Computed properties of NbVTa2 (Fm-3m)

NbVTa2 was derived from NbVMo2 (Fm-3m) by replacing Mo by Ta.

Our DFT code relaxed the cell in r2SCAN, with our DFT code's soft PAW datasets, plane waves to 500 eV, Gaussian smearing of 0.1 eV. A copy was also relaxed with the hybrid HSE06 (our DFT code).

Computing times, on virtual CPUs of a shared AMD EPYC server
Method | k-points | One run
r2SCAN (our DFT code) | 11×11×11 | 24 s on 1 CPU
OFR2 (VASP) | 11×11×11 | not given
r2SCAN+SOC (our DFT code) | 11×11×11 | 39 s on 1 CPU
HSE06 (our DFT code) | 9×9×9 | 32 s on 4 CPUs
One run is the wall time to compute the 4-atom cell from scratch, at fixed geometry with those k-points, plus any analysis of its bands, orbitals and charges, which differs between methods.

The plasma energy is the unscreened one, from the bands' slopes on the Fermi surface, which was sampled on a fine grid of its own, and not on the k-mesh. It is not the plasmon's energy, which is shifted by transitions between bands. Among metals that have been measured, Drude fits to optical data mostly come within 10% of such values for simple and noble metals. They are up to about 40% lower for transition metals and their compounds, and lower still for strongly correlated ones. Spin-orbit coupling can matter with Ta: in tests on metals with 5d elements, it lowered the plasma energy by 5% typically and 17% at most. The resistivity is only the part that phonons cause in a perfect, ordered crystal, by the Boltzmann equation with harmonic phonons and no thermal expansion. In tests, half of 74 compounds measured 1.1 to 2 times r2SCAN's value, or 1.2 to 2.1 times PBEsol's, in part from their defects. A quarter measured more, carbides often several times as much, and a few about a third less than was computed. Spin-orbit coupling is left out, and can matter with Ta: in tests with Ta, W, Re, Ir and Pt, leaving it out put the resistivity 4 to 36% low. With a mean free path under about 3 nm a real metal's resistivity begins to saturate. That is left out, and may be why PBEsol puts titanium's and vanadium's about 25% high. Vanadium's is 60% high in r2SCAN, which makes its coupling too strong. HSE06 tends to make a metal's bands too wide and its moments too large, so a GGA is often nearer to measurement.

Formation energy (eV/atom): r2SCAN gives 0.047, HSE06 gives 0.056
Volume per atom (Å³): r2SCAN gives 16.90, HSE06 gives 16.81
Resistivity from phonons at 300 K (mean over directions), in μΩ cm: r2SCAN gives 22.5
Drude plasma energy (mean over directions), in eV: r2SCAN gives 8.00

It has no band gap in r2SCAN, and the states at the Fermi level are mainly Ta d and V d. It has none in HSE06 either.

At 0 K, r2SCAN finds no imaginary vibration in a supercell of 256 atoms. In r2SCAN it is unstable against its elements.

The crystal is cubic (Fm-3m). Its primitive cell in POSCAR format:
NbVTa2
1.0
0 3.2332 3.2332
3.2332 0 3.2332
3.2332 3.2332 0
V Nb Ta
1 1 2
Direct
0.5 0.5 0.5
0 0 0
0.25 0.25 0.25
0.75 0.75 0.75